Relaxed structures: TiN

Films of TiN with (001) faces were cut to different thicknesses. Each has the bulk's composition, and bare surfaces. The in-plane lattice was held at the bulk's, and all atoms relaxed.

The (001) surface of TiN (Fm-3m), 4.2 Å film, relaxed in LDA (GPAW):
4
Lattice="2.9536 0 0 0 2.9536 0 0 0 15.0871" pbc="T T F"
N 0 0 6.476
Ti 1.477 1.477 6.586
Ti 0 0 8.502
N 1.477 1.477 8.612

The (001) surface of TiN (Fm-3m), 6.3 Å film, relaxed in LDA (GPAW):
6
Lattice="2.9536 0 0 0 2.9536 0 0 0 17.1743" pbc="T T F"
N 0 0 6.438
Ti 1.477 1.477 6.623
Ti 0 0 8.587
N 1.477 1.477 8.587
Ti 1.477 1.477 10.551
N 0 0 10.736

The (001) surface of TiN (Fm-3m), 6.3 Å film, relaxed in PBE (CP2K):
6
Lattice="3.0037 0 0 0 3.0037 0 0 0 17.1743" pbc="T T F"
N 0 0 6.4
Ti 1.502 1.502 6.594
Ti 0 0 8.587
N 1.502 1.502 8.587
Ti 1.502 1.502 10.58
N 0 0 10.774

The (001) surface of TiN (Fm-3m), 8.3 Å film, relaxed in LDA (GPAW):
8
Lattice="2.9536 0 0 0 2.9536 0 0 0 19.2614" pbc="T T F"
N 0 0 6.457
Ti 1.477 1.477 6.614
Ti 0 0 8.624
N 1.477 1.477 8.563
Ti 1.477 1.477 10.637
N 0 0 10.698
Ti 0 0 12.647
N 1.477 1.477 12.804

The (001) surface of TiN (Fm-3m), 8.3 Å film, relaxed in PBE (CP2K):
8
Lattice="3.0037 0 0 0 3.0037 0 0 0 19.2614" pbc="T T F"
N 0 0 6.404
Ti 1.502 1.502 6.569
N 1.502 1.502 8.543
Ti 0 0 8.613
Ti 1.502 1.502 10.649
N 0 0 10.719
Ti 0 0 12.692
N 1.502 1.502 12.857

The (001) surface of TiN (Fm-3m), 10.4 Å film, relaxed in LDA (GPAW):
10
Lattice="2.9536 0 0 0 2.9536 0 0 0 21.3485" pbc="T T F"
N 0 0 6.443
Ti 1.477 1.477 6.607
Ti 0 0 8.586
N 1.477 1.477 8.585
N 0 0 10.674
Ti 1.477 1.477 10.674
Ti 0 0 12.762
N 1.477 1.477 12.763
Ti 1.477 1.477 14.741
N 0 0 14.906

The (001) surface of TiN (Fm-3m), 10.4 Å film, relaxed in PBE (CP2K):
10
Lattice="3.0037 0 0 0 3.0037 0 0 0 21.3485" pbc="T T F"
N 0 0 6.371
Ti 1.502 1.502 6.543
Ti 0 0 8.551
N 1.502 1.502 8.55
N 0 0 10.674
Ti 1.502 1.502 10.674
Ti 0 0 12.797
N 1.502 1.502 12.798
Ti 1.502 1.502 14.806
N 0 0 14.978
